Relaxed structures: SiSn

Biaxial strain was applied to SiSn in the (001) plane. Positive strain is tensile. The atoms and the rest of the lattice relaxed, so that the only stress is the imposed one.

SiSn (Cm), relaxed in r2SCAN (VASP):
{"group": "Cm", "cell": {"a": 11.699, "b": 4.236, "c": 14.244, "beta": 91.2}, "sites": [["Si", "2a", 0.0108, 0, 0.9052], ["Si", "2a", 0.2417, 0.5, 0.0473], ["Si", "2a", 0.2662, 0, 0.5505], ["Si", "2a", 0.2757, 0.5, 0.4601], ["Si", "2a", 0.4348, 0, 0.6492], ["Si", "2a", 0.4714, 0.5, 0.4191], ["Sn", "2a", 0.0465, 0, 0.5943], ["Sn", "2a", 0.074, 0.5, 0.1618], ["Sn", "2a", 0.0786, 0.5, 0.3599], ["Sn", "2a", 0.2241, 0, 0.9393], ["Sn", "2a", 0.422, 0, 0.8304], ["Sn", "2a", 0.4541, 0.5, 0.0829]]}

SiSn (Cm), relaxed in PBEsol (VASP):
{"group": "Cm", "cell": {"a": 11.651, "b": 4.217, "c": 14.208, "beta": 91.05}, "sites": [["Si", "2a", 0.0118, 0, 0.904], ["Si", "2a", 0.2417, 0.5, 0.0483], ["Si", "2a", 0.2654, 0, 0.5496], ["Si", "2a", 0.2743, 0.5, 0.4616], ["Si", "2a", 0.434, 0, 0.6476], ["Si", "2a", 0.4698, 0.5, 0.4191], ["Sn", "2a", 0.0459, 0, 0.594], ["Sn", "2a", 0.0751, 0.5, 0.1642], ["Sn", "2a", 0.0782, 0.5, 0.3623], ["Sn", "2a", 0.2257, 0, 0.9388], ["Sn", "2a", 0.4232, 0, 0.8288], ["Sn", "2a", 0.455, 0.5, 0.0816]]}

SiSn (Cm), relaxed in LDA (CP2K):
{"group": "Cm", "cell": {"a": 11.524, "b": 4.169, "c": 13.976, "beta": 91.14}, "sites": [["Si", "2a", 0.0109, 0, 0.906], ["Si", "2a", 0.2417, 0.5, 0.0474], ["Si", "2a", 0.2656, 0, 0.55], ["Si", "2a", 0.2749, 0.5, 0.4589], ["Si", "2a", 0.4354, 0, 0.6492], ["Si", "2a", 0.4723, 0.5, 0.4189], ["Sn", "2a", 0.0468, 0, 0.5948], ["Sn", "2a", 0.073, 0.5, 0.1617], ["Sn", "2a", 0.0784, 0.5, 0.359], ["Sn", "2a", 0.2246, 0, 0.9386], ["Sn", "2a", 0.4222, 0, 0.8309], ["Sn", "2a", 0.4541, 0.5, 0.0845]]}

SiSn (Cm), -0.5% biaxial strain in the (001) plane, relaxed in r2SCAN (VASP):
{"group": "Cm", "cell": {"a": 11.64, "b": 4.215, "c": 14.286, "beta": 91.19}, "sites": [["Si", "2a", 0.0104, 0, 0.9052], ["Si", "2a", 0.2414, 0.5, 0.0473], ["Si", "2a", 0.2663, 0, 0.5504], ["Si", "2a", 0.2757, 0.5, 0.4602], ["Si", "2a", 0.4347, 0, 0.6494], ["Si", "2a", 0.4718, 0.5, 0.4195], ["Sn", "2a", 0.0466, 0, 0.5942], ["Sn", "2a", 0.0742, 0.5, 0.1624], ["Sn", "2a", 0.079, 0.5, 0.3597], ["Sn", "2a", 0.2241, 0, 0.9393], ["Sn", "2a", 0.4217, 0, 0.8299], ["Sn", "2a", 0.4542, 0.5, 0.0826]]}

SiSn (Cm), -0.5% biaxial strain in the (001) plane, relaxed in PBEsol (VASP):
{"group": "Cm", "cell": {"a": 11.593, "b": 4.196, "c": 14.256, "beta": 91.04}, "sites": [["Si", "2a", 0.0114, 0, 0.9042], ["Si", "2a", 0.2412, 0.5, 0.0483], ["Si", "2a", 0.2655, 0, 0.5495], ["Si", "2a", 0.2743, 0.5, 0.4616], ["Si", "2a", 0.4338, 0, 0.6479], ["Si", "2a", 0.4702, 0.5, 0.4195], ["Sn", "2a", 0.0461, 0, 0.5939], ["Sn", "2a", 0.0752, 0.5, 0.1646], ["Sn", "2a", 0.0786, 0.5, 0.3619], ["Sn", "2a", 0.2257, 0, 0.9388], ["Sn", "2a", 0.4229, 0, 0.8284], ["Sn", "2a", 0.4551, 0.5, 0.0814]]}

SiSn (Cm), -0.5% biaxial strain in the (001) plane, relaxed in LDA (CP2K):
{"group": "Cm", "cell": {"a": 11.469, "b": 4.149, "c": 14.019, "beta": 91.1}, "sites": [["Si", "2a", 0.0105, 0, 0.9061], ["Si", "2a", 0.2412, 0.5, 0.0475], ["Si", "2a", 0.2658, 0, 0.55], ["Si", "2a", 0.2751, 0.5, 0.459], ["Si", "2a", 0.4353, 0, 0.6494], ["Si", "2a", 0.4728, 0.5, 0.4192], ["Sn", "2a", 0.0469, 0, 0.5947], ["Sn", "2a", 0.0729, 0.5, 0.1622], ["Sn", "2a", 0.079, 0.5, 0.3588], ["Sn", "2a", 0.2245, 0, 0.9386], ["Sn", "2a", 0.422, 0, 0.8305], ["Sn", "2a", 0.4539, 0.5, 0.0841]]}

SiSn (Cm), -1% biaxial strain in the (001) plane, relaxed in r2SCAN (VASP):
{"group": "Cm", "cell": {"a": 11.582, "b": 4.194, "c": 14.332, "beta": 91.16}, "sites": [["Si", "2a", 0.0098, 0, 0.9053], ["Si", "2a", 0.2407, 0.5, 0.0474], ["Si", "2a", 0.2666, 0, 0.5503], ["Si", "2a", 0.2759, 0.5, 0.4603], ["Si", "2a", 0.4346, 0, 0.6495], ["Si", "2a", 0.4723, 0.5, 0.4198], ["Sn", "2a", 0.0469, 0, 0.5941], ["Sn", "2a", 0.0743, 0.5, 0.163], ["Sn", "2a", 0.0796, 0.5, 0.3596], ["Sn", "2a", 0.2239, 0, 0.9391], ["Sn", "2a", 0.4214, 0, 0.8293], ["Sn", "2a", 0.454, 0.5, 0.0823]]}

SiSn (Cm), -1% biaxial strain in the (001) plane, relaxed in PBEsol (VASP):
{"group": "Cm", "cell": {"a": 11.535, "b": 4.175, "c": 14.304, "beta": 91.03}, "sites": [["Si", "2a", 0.0109, 0, 0.9044], ["Si", "2a", 0.2407, 0.5, 0.0483], ["Si", "2a", 0.2657, 0, 0.5494], ["Si", "2a", 0.2743, 0.5, 0.4615], ["Si", "2a", 0.4337, 0, 0.6482], ["Si", "2a", 0.4707, 0.5, 0.4199], ["Sn", "2a", 0.0463, 0, 0.5938], ["Sn", "2a", 0.0752, 0.5, 0.1651], ["Sn", "2a", 0.0791, 0.5, 0.3616], ["Sn", "2a", 0.2258, 0, 0.9387], ["Sn", "2a", 0.4226, 0, 0.8279], ["Sn", "2a", 0.4551, 0.5, 0.0812]]}

SiSn (Cm), -1% biaxial strain in the (001) plane, relaxed in LDA (CP2K):
{"group": "Cm", "cell": {"a": 11.411, "b": 4.128, "c": 14.064, "beta": 91.07}, "sites": [["Si", "2a", 0.0099, 0, 0.9061], ["Si", "2a", 0.2407, 0.5, 0.0476], ["Si", "2a", 0.2661, 0, 0.5498], ["Si", "2a", 0.2752, 0.5, 0.4591], ["Si", "2a", 0.4352, 0, 0.6495], ["Si", "2a", 0.4732, 0.5, 0.4196], ["Sn", "2a", 0.0473, 0, 0.5947], ["Sn", "2a", 0.0731, 0.5, 0.1629], ["Sn", "2a", 0.0795, 0.5, 0.3588], ["Sn", "2a", 0.2244, 0, 0.9384], ["Sn", "2a", 0.4216, 0, 0.8298], ["Sn", "2a", 0.4538, 0.5, 0.0838]]}

SiSn (Cm), -1.5% biaxial strain in the (001) plane, relaxed in r2SCAN (VASP):
{"group": "Cm", "cell": {"a": 11.523, "b": 4.172, "c": 14.378, "beta": 91.13}, "sites": [["Si", "2a", 0.0094, 0, 0.9053], ["Si", "2a", 0.2403, 0.5, 0.0475], ["Si", "2a", 0.2667, 0, 0.5502], ["Si", "2a", 0.2759, 0.5, 0.4604], ["Si", "2a", 0.4343, 0, 0.6497], ["Si", "2a", 0.4726, 0.5, 0.4202], ["Sn", "2a", 0.047, 0, 0.594], ["Sn", "2a", 0.0744, 0.5, 0.1636], ["Sn", "2a", 0.0801, 0.5, 0.3594], ["Sn", "2a", 0.224, 0, 0.939], ["Sn", "2a", 0.4211, 0, 0.8288], ["Sn", "2a", 0.4541, 0.5, 0.0819]]}

SiSn (Cm), -1.5% biaxial strain in the (001) plane, relaxed in PBEsol (VASP):
{"group": "Cm", "cell": {"a": 11.477, "b": 4.154, "c": 14.354, "beta": 91.03}, "sites": [["Si", "2a", 0.0103, 0, 0.9046], ["Si", "2a", 0.2401, 0.5, 0.0483], ["Si", "2a", 0.266, 0, 0.5493], ["Si", "2a", 0.2745, 0.5, 0.4614], ["Si", "2a", 0.4336, 0, 0.6485], ["Si", "2a", 0.4712, 0.5, 0.4203], ["Sn", "2a", 0.0466, 0, 0.5937], ["Sn", "2a", 0.0752, 0.5, 0.1656], ["Sn", "2a", 0.0796, 0.5, 0.3612], ["Sn", "2a", 0.2257, 0, 0.9387], ["Sn", "2a", 0.4223, 0, 0.8274], ["Sn", "2a", 0.4549, 0.5, 0.0809]]}

SiSn (Cm), -1.5% biaxial strain in the (001) plane, relaxed in LDA (CP2K):
{"group": "Cm", "cell": {"a": 11.353, "b": 4.107, "c": 14.109, "beta": 91.05}, "sites": [["Si", "2a", 0.0097, 0, 0.9061], ["Si", "2a", 0.2404, 0.5, 0.0477], ["Si", "2a", 0.2661, 0, 0.5496], ["Si", "2a", 0.275, 0.5, 0.4593], ["Si", "2a", 0.4348, 0, 0.6496], ["Si", "2a", 0.4733, 0.5, 0.42], ["Sn", "2a", 0.0473, 0, 0.5946], ["Sn", "2a", 0.0735, 0.5, 0.1636], ["Sn", "2a", 0.0797, 0.5, 0.3588], ["Sn", "2a", 0.2246, 0, 0.9382], ["Sn", "2a", 0.4215, 0, 0.8292], ["Sn", "2a", 0.454, 0.5, 0.0834]]}

SiSn (Cm), -1.5% biaxial strain in the (001) plane, other dimensions held, relaxed in r2SCAN (VASP):
{"group": "Cm", "cell": {"a": 11.523, "b": 4.172, "c": 14.245, "beta": 91.19}, "sites": [["Si", "2a", 0.0084, 0, 0.9056], ["Si", "2a", 0.2396, 0.5, 0.0471], ["Si", "2a", 0.2675, 0, 0.5501], ["Si", "2a", 0.2767, 0.5, 0.46], ["Si", "2a", 0.4355, 0, 0.6494], ["Si", "2a", 0.4731, 0.5, 0.4197], ["Sn", "2a", 0.0483, 0, 0.5947], ["Sn", "2a", 0.074, 0.5, 0.1634], ["Sn", "2a", 0.0806, 0.5, 0.3596], ["Sn", "2a", 0.2229, 0, 0.9383], ["Sn", "2a", 0.4205, 0, 0.8289], ["Sn", "2a", 0.4528, 0.5, 0.0831]]}

SiSn (Cm), -1.5% biaxial strain in the (001) plane, other dimensions held, relaxed in PBEsol (VASP):
{"group": "Cm", "cell": {"a": 11.477, "b": 4.154, "c": 14.209, "beta": 91.03}, "sites": [["Si", "2a", 0.0095, 0, 0.9048], ["Si", "2a", 0.2395, 0.5, 0.048], ["Si", "2a", 0.2667, 0, 0.5492], ["Si", "2a", 0.2752, 0.5, 0.4611], ["Si", "2a", 0.4346, 0, 0.6481], ["Si", "2a", 0.4717, 0.5, 0.4198], ["Sn", "2a", 0.0479, 0, 0.5944], ["Sn", "2a", 0.0747, 0.5, 0.1655], ["Sn", "2a", 0.0801, 0.5, 0.3615], ["Sn", "2a", 0.2247, 0, 0.9379], ["Sn", "2a", 0.4218, 0, 0.8276], ["Sn", "2a", 0.4536, 0.5, 0.0822]]}

SiSn (Cm), -1.5% biaxial strain in the (001) plane, other dimensions held, relaxed in LDA (CP2K):
{"group": "Cm", "cell": {"a": 11.353, "b": 4.107, "c": 13.974, "beta": 91.13}, "sites": [["Si", "2a", 0.0084, 0, 0.9064], ["Si", "2a", 0.2395, 0.5, 0.0474], ["Si", "2a", 0.2672, 0, 0.5495], ["Si", "2a", 0.276, 0.5, 0.4588], ["Si", "2a", 0.4362, 0, 0.6493], ["Si", "2a", 0.4741, 0.5, 0.4196], ["Sn", "2a", 0.049, 0, 0.5954], ["Sn", "2a", 0.0729, 0.5, 0.1634], ["Sn", "2a", 0.0804, 0.5, 0.3589], ["Sn", "2a", 0.2232, 0, 0.9375], ["Sn", "2a", 0.4205, 0, 0.8293], ["Sn", "2a", 0.4526, 0.5, 0.0846]]}
